Relaxed structures: CoNi2Fe3

In CoNi2Fe3, every Co atom was replaced by Rh or Pt. Each began in the structure of CoNi2Fe3, and the atoms and the lattice relaxed within its symmetry.

PtNi2Fe3 (P3m1), held on the lattice of CoNi2Fe3, spin-polarized, relaxed in PBEsol (VASP) (doubtful: the cells may differ in a second way, such as a distortion that only some of them made, so their differences needn't come from the stated change):
{"group": "P3m1", "cell": {"a": 3.941, "c": 4.844}, "sites": [["Fe", "1b", "1/3", "2/3", 0.2017], ["Fe", "1c", "2/3", "1/3", 0.2829], ["Fe", "1c", "2/3", "1/3", 0.8014], ["Ni", "1a", 0, 0, 0.9948], ["Ni", "1b", "1/3", "2/3", 0.7233], ["Pt", "1a", 0, 0, 0.4958]]}
